Relaxed structures: Pt3Al

In Pt3Al, one Al atom in 8 was replaced by Ga or Sn. All runs used one cell of 32 atoms, in which the atoms and the lattice relaxed.

Ga substituting for Al in Pt3Al (P4/mbm), 1 in 8, relaxed in r2SCAN:
32
Lattice="-5.4747 5.4747 0 5.4752 5.4752 0 -0.0002 -5.475 -7.886" pbc="T T T"
Pt -0.002 0.017 -5.946
Pt -2.72 2.735 -5.946
Pt 2.72 2.74 -5.946
Pt 0.002 5.458 -5.946
Ga 0 -2.737 -5.807
Al -2.737 0 -5.81
Al 2.737 0 -5.807
Al 0 2.737 -5.815
Pt -1.442 1.296 -3.94
Pt 1.292 1.446 -3.941
Pt -1.292 4.029 -3.941
Pt 4.177 4.036 -3.938
Pt -4.025 4.187 -3.93
Pt 1.442 4.179 -3.94
Pt -1.449 6.763 -3.93
Pt 1.298 6.914 -3.938
Al 0 2.737 -2.073
Al -2.737 5.475 -2.083
Al 2.738 5.475 -2.08
Al 0 8.212 -2.08
Pt -0.002 0.002 -1.939
Pt -2.735 2.735 -1.939
Pt 2.735 2.74 -1.939
Pt 0.003 5.473 -1.939
Pt -1.04 1.697 -0.002
Pt 1.04 3.778 -0.002
Pt -1.703 4.441 -0.008
Pt 3.775 4.438 0
Pt -3.772 6.509 -0.008
Pt 1.701 6.512 0
Pt -1.037 7.175 -0.009
Pt 1.037 9.249 -0.009

Ga substituting for Al in Pt3Al (P4/mbm), 1 in 8, relaxed in PBEsol:
32
Lattice="-5.4491 5.4491 0 5.4489 5.4489 0 0.0001 -5.449 -7.8588" pbc="T T T"
Pt -0.002 0.015 -5.921
Pt -2.71 2.722 -5.921
Pt 2.71 2.727 -5.921
Pt 0.002 5.434 -5.921
Ga 0 -2.724 -5.799
Al -2.724 0 -5.803
Al 2.724 0 -5.8
Al 0 2.724 -5.806
Pt -1.434 1.29 -3.927
Pt 1.287 1.438 -3.928
Pt -1.287 4.011 -3.928
Pt 4.157 4.017 -3.924
Pt -4.007 4.166 -3.918
Pt 1.434 4.159 -3.927
Pt -1.442 6.732 -3.918
Pt 1.292 6.881 -3.924
Al 0 2.724 -2.054
Al -2.725 5.449 -2.063
Al 2.724 5.449 -2.06
Al 0 8.174 -2.06
Pt -0.002 0.002 -1.937
Pt -2.723 2.722 -1.937
Pt 2.723 2.727 -1.937
Pt 0.002 5.447 -1.937
Pt -1.063 1.662 -0.001
Pt 1.062 3.787 -0.001
Pt -1.668 4.392 -0.008
Pt 3.785 4.389 -0.001
Pt -3.782 6.506 -0.008
Pt 1.664 6.509 -0.001
Pt -1.06 7.113 -0.007
Pt 1.06 9.234 -0.007

Sn substituting for Al in Pt3Al (P4/mbm), 1 in 8, relaxed in r2SCAN (doubtful: the cells may differ in a second way, such as a distortion that only some of them made, so their differences needn't come from the stated change):
{"group": "I-4m2", "cell": {"a": 7.797, "c": 15.74}, "sites": [["Al", "2a", 0, 0, 0], ["Al", "2b", 0, 0, 0.5], ["Al", "2d", 0, 0.5, 0.75], ["Al", "4e", 0, 0, 0.2492], ["Al", "4f", 0, 0.5, 0.0001], ["Pt", "8g", 0.248, 0.248, 0.5], ["Pt", "8h", 0.2453, 0.2547, 0.75], ["Pt", "8i", 0, 0.2153, 0.3758], ["Pt", "8i", 0, 0.2198, 0.8762], ["Pt", "8i", 0, 0.2753, 0.1215], ["Pt", "8i", 0, 0.2832, 0.6244], ["Sn", "2c", 0, 0.5, 0.25]]}

Sn substituting for Al in Pt3Al (P4/mbm), 1 in 8, relaxed in PBEsol (doubtful: the cells may differ in a second way, such as a distortion that only some of them made, so their differences needn't come from the stated change):
{"group": "I-4m2", "cell": {"a": 7.77, "c": 15.63}, "sites": [["Al", "2a", 0, 0, 0], ["Al", "2b", 0, 0, 0.5], ["Al", "2c", 0, 0.5, 0.25], ["Al", "4e", 0, 0, 0.2506], ["Al", "4f", 0, 0.5, 0.5003], ["Pt", "8g", 0.2485, 0.2485, 0], ["Pt", "8h", 0.2452, 0.2548, 0.25], ["Pt", "8i", 0, 0.2244, 0.876], ["Pt", "8i", 0, 0.2293, 0.3762], ["Pt", "8i", 0, 0.2663, 0.6221], ["Pt", "8i", 0, 0.2736, 0.1243], ["Sn", "2d", 0, 0.5, 0.75]]}
